Orthorhombic Hf2Zr2H7O from first principles

This crystal was modelled from ZrH2 (Fm-3m) by replacing 12.5% of the H by O in an ordered pattern, then making a 1 + 1 superlattice of Zr and Hf (110) planes.

Method
We optimised the atoms and lattice with plane-wave PBE in VASP, keeping the symmetry. For comparison we relaxed it with the machine-learned potential SevenNet-l3i5.

Computing times, on virtual CPUs of a shared server
Method | k-points | One run
PBE (VASP) | 7×7×7 | not given
SCAN (GPAW) | 7×7×7 | 5.8 min on 8 CPUs
SevenNet-l3i5 | n/a | 1.1 s on 1 CPU
One run is the wall time to compute the 12-atom cell from scratch, at fixed geometry with those k-points, plus any analysis of its bands, orbitals and charges, which differs between methods.

The density of states is a broadened average over interpolated bands, and can be 20% or more from the value at the Fermi level itself. The orbitals' densities at the program's own Fermi level add up to more than the PBE density of states. Two such values in three are over 10% too low, and some by half.

Properties
Method | Formation energy (eV/atom) | Volume per atom (Å³) | Density of states within 0.4 eV of E_F (states/eV per atom)
PBE | −0.848 | 9.40 | 0.29
SevenNet-l3i5 | −0.749 | 9.69 | n/a

It has no band gap in PBE, and the states at the Fermi level are mainly Zr d and Hf d.

Stability
At 0 K, SevenNet-l3i5 finds almost no stiffness against one strain.

Structure
The crystal is orthorhombic (Cmm2). Its primitive cell in extended XYZ format, in Å:
12
Lattice="0 -3.4159 -3.4075 0 -3.4159 3.4075 -4.8434 0 0" pbc="T T T"
O -3.67 -5.124 0
H -1.178 -3.416 -1.704
H -3.66 -1.708 0
H -1.178 -3.416 1.704
H -1.186 -1.708 0
H -3.661 -3.416 1.704
H -1.203 -5.124 0
H -3.661 -3.416 -1.704
Hf -0.001 -0.008 0
Hf -0.001 -3.408 0
Zr -2.41 -1.708 1.69
Zr -2.41 -1.708 -1.69